Relaxed structures: Pb2ZrTiO6

In Pb2ZrTiO6, one Pb atom in 6 was replaced by Ga or In. All runs used one cell of 30 atoms, in which the atoms and the lattice relaxed.

Pb2ZrTiO6 (I4mm), relaxed in PBE:
{"group": "I4mm", "cell": {"a": 5.624, "c": 9.206}, "sites": [["O", "2a", 0, 0, 0.5175], ["O", "2a", 0, 0, 0.9955], ["O", "8c", 0.2437, 0.2437, 0.7584], ["Pb", "4b", 0, 0.5, 0.4258], ["Ti", "2a", 0, 0, 0.7092], ["Zr", "2a", 0, 0, 0.2023]]}

Ga substituting for Pb in Pb2ZrTiO6 (I4mm), 1 in 6, spin-polarized, relaxed in PBE:
30
Lattice="0 5.5498 0 5.5796 0 0 2.7898 2.7749 -14.2867" pbc="T T T"
O 2.79 2.775 -14.194
Pb 5.58 2.775 -13.714
Ga 2.79 5.55 -13.036
O 4.116 4.17 -12.092
O 7.044 4.17 -12.092
O 4.116 6.93 -12.092
O 7.044 6.93 -12.092
Ti 2.79 2.775 -11.6
Zr 5.58 5.55 -11.499
O 2.79 2.775 -9.851
O 5.58 5.55 -9.605
Pb 5.58 2.775 -8.799
Pb 2.79 5.55 -8.795
O 4.216 4.194 -7.266
O 6.943 4.194 -7.266
O 4.216 6.906 -7.266
O 6.943 6.906 -7.266
Ti 5.58 5.55 -6.744
Zr 2.79 2.775 -6.647
O 5.58 5.55 -5.001
O 2.79 2.775 -4.753
Pb 2.79 5.55 -3.969
Pb 5.58 2.775 -3.944
O 1.434 1.409 -2.426
O 4.146 1.409 -2.426
O 1.434 4.141 -2.426
O 4.146 4.141 -2.426
Ti 2.79 2.775 -1.904
Zr 5.58 5.55 -1.802
O 2.79 2.775 -0.162

In substituting for Pb in Pb2ZrTiO6 (I4mm), 1 in 6, spin-polarized, relaxed in PBE:
30
Lattice="-0.0057 5.5573 0.026 5.5662 -0.0058 -0.0377 2.8735 2.7111 -14.3303" pbc="T T T"
O 8.365 7.984 -14.307
Pb 5.599 2.806 -13.62
In 8.184 5.745 -13.506
O 7.113 4.205 -12.114
O 4.278 3.962 -11.995
O 4.022 6.828 -11.983
O 6.904 7.031 -12.034
Ti 2.806 2.782 -11.517
Zr 5.546 5.52 -11.458
O 2.773 2.794 -9.761
O 5.603 5.495 -9.558
Pb 5.578 2.78 -8.827
Pb 2.772 5.537 -8.79
O 6.947 4.171 -7.272
O 6.944 6.882 -7.266
O 4.232 4.172 -7.249
O 4.226 6.884 -7.235
Ti 5.585 5.533 -6.75
Zr 2.81 2.748 -6.662
O 5.608 5.527 -4.994
O 2.802 2.727 -4.757
Pb 5.632 2.74 -4.042
Pb 2.817 5.543 -4.022
O 4.202 4.101 -2.551
O 4.2 1.376 -2.5
O 1.484 4.107 -2.454
O 1.495 1.378 -2.401
Ti 2.861 2.754 -1.978
Zr 5.605 5.502 -1.884
O 3.022 2.801 -0.218
